Relaxed structures: AgAlS2

One point defect at a time was put into AgAlS2: Al vacancy; Ag vacancy. The perfect cell has 40 atoms. Its lattice was held, and the atoms relaxed.

AgAlS2 (I-42d), relaxed in r2SCAN+D4:
{"group": "I-42d", "cell": {"a": 5.709, "c": 10.294}, "sites": [["Ag", "4b", 0, 0, 0.5], ["Al", "4a", 0, 0, 0], ["S", "8d", 0.2056, 0.75, 0.125]]}

A neutral Al vacancy in AgAlS2 (I-42d), 40-atom cell, spin-polarized, relaxed in r2SCAN:
{"group": "I-4", "cell": {"a": 12.813, "c": 10.345}, "sites": [["Ag", "2a", 0, 0, 0], ["Ag", "2d", 0, 0.5, 0.75], ["Ag", "8g", 0.0905, 0.8002, 0.2543], ["Ag", "8g", 0.0983, 0.2878, 0.4873], ["Al", "2c", 0, 0.5, 0.25], ["Al", "8g", 0.1009, 0.802, 0.7507], ["Al", "8g", 0.1016, 0.3013, 0.9989], ["S", "8g", 0.0337, 0.6401, 0.1227], ["S", "8g", 0.0426, 0.169, 0.8754], ["S", "8g", 0.0583, 0.1241, 0.3727], ["S", "8g", 0.0651, 0.66, 0.6245], ["S", "8g", 0.2359, 0.2437, 0.1237]]}

A neutral Al vacancy in AgAlS2 (I-42d), 40-atom cell, spin-polarized, relaxed in PBEsol:
{"group": "I-4", "cell": {"a": 12.583, "c": 10.45}, "sites": [["Ag", "2a", 0, 0, 0], ["Ag", "2d", 0, 0.5, 0.75], ["Ag", "8g", 0.09, 0.299, 0.4946], ["Ag", "8g", 0.0974, 0.7874, 0.2629], ["Al", "2b", 0, 0, 0.5], ["Al", "8g", 0.1012, 0.3036, 0.0006], ["Al", "8g", 0.1014, 0.8009, 0.7515], ["S", "8g", 0.0375, 0.1418, 0.6276], ["S", "8g", 0.0447, 0.6652, 0.8758], ["S", "8g", 0.0552, 0.6226, 0.3736], ["S", "8g", 0.0621, 0.1588, 0.1253], ["S", "8g", 0.2387, 0.7449, 0.6264]]}

A neutral Al vacancy in AgAlS2 (I-42d), 40-atom cell, spin-polarized, relaxed in r2SCAN+D4:
{"group": "I-4", "cell": {"a": 12.766, "c": 10.294}, "sites": [["Ag", "2b", 0, 0, 0.5], ["Ag", "2c", 0, 0.5, 0.25], ["Ag", "8g", 0.0898, 0.6996, 0.9949], ["Ag", "8g", 0.0986, 0.2129, 0.763], ["Al", "2a", 0, 0, 0], ["Al", "8g", 0.1005, 0.6976, 0.5], ["Al", "8g", 0.1014, 0.1987, 0.2508], ["S", "8g", 0.0344, 0.8597, 0.1274], ["S", "8g", 0.0431, 0.3314, 0.3748], ["S", "8g", 0.0577, 0.3779, 0.8754], ["S", "8g", 0.0646, 0.8401, 0.626], ["S", "8g", 0.2359, 0.2564, 0.1256]]}

A neutral Ag vacancy in AgAlS2 (I-42d), 40-atom cell, relaxed in r2SCAN:
{"group": "I-4", "cell": {"a": 12.813, "c": 10.345}, "sites": [["Ag", "2c", 0, 0.5, 0.25], ["Ag", "8g", 0.095, 0.8027, 0.7599], ["Ag", "8g", 0.1001, 0.3001, 0.5008], ["Al", "2b", 0, 0, 0.5], ["Al", "2d", 0, 0.5, 0.75], ["Al", "8g", 0.1004, 0.8024, 0.2454], ["Al", "8g", 0.1011, 0.298, 0.9971], ["S", "8g", 0.0329, 0.1412, 0.3738], ["S", "8g", 0.04, 0.6668, 0.1242], ["S", "8g", 0.0592, 0.6338, 0.6271], ["S", "8g", 0.0684, 0.1526, 0.885], ["S", "8g", 0.2311, 0.7416, 0.3735]]}

A neutral Ag vacancy in AgAlS2 (I-42d), 40-atom cell, relaxed in PBEsol:
{"group": "I-4", "cell": {"a": 12.583, "c": 10.45}, "sites": [["Ag", "2c", 0, 0.5, 0.25], ["Ag", "8g", 0.0941, 0.803, 0.7414], ["Ag", "8g", 0.1003, 0.2998, 0.9992], ["Al", "2a", 0, 0, 0], ["Al", "2d", 0, 0.5, 0.75], ["Al", "8g", 0.1008, 0.2976, 0.5034], ["Al", "8g", 0.1012, 0.8025, 0.2547], ["S", "8g", 0.0357, 0.143, 0.1263], ["S", "8g", 0.0417, 0.6635, 0.3759], ["S", "8g", 0.0577, 0.6372, 0.8727], ["S", "8g", 0.0652, 0.1491, 0.6136], ["S", "8g", 0.235, 0.7428, 0.1266]]}

A neutral Ag vacancy in AgAlS2 (I-42d), 40-atom cell, relaxed in r2SCAN+D4:
{"group": "I-4", "cell": {"a": 12.766, "c": 10.294}, "sites": [["Ag", "2a", 0, 0, 0], ["Ag", "8g", 0.0944, 0.6971, 0.4892], ["Ag", "8g", 0.0996, 0.1998, 0.749], ["Al", "2b", 0, 0, 0.5], ["Al", "2d", 0, 0.5, 0.75], ["Al", "8g", 0.1002, 0.6975, 0.0051], ["Al", "8g", 0.1013, 0.2024, 0.2528], ["S", "8g", 0.0334, 0.3587, 0.8763], ["S", "8g", 0.0399, 0.8336, 0.126], ["S", "8g", 0.0596, 0.8657, 0.6225], ["S", "8g", 0.0681, 0.349, 0.3634], ["S", "8g", 0.2312, 0.7579, 0.8769]]}
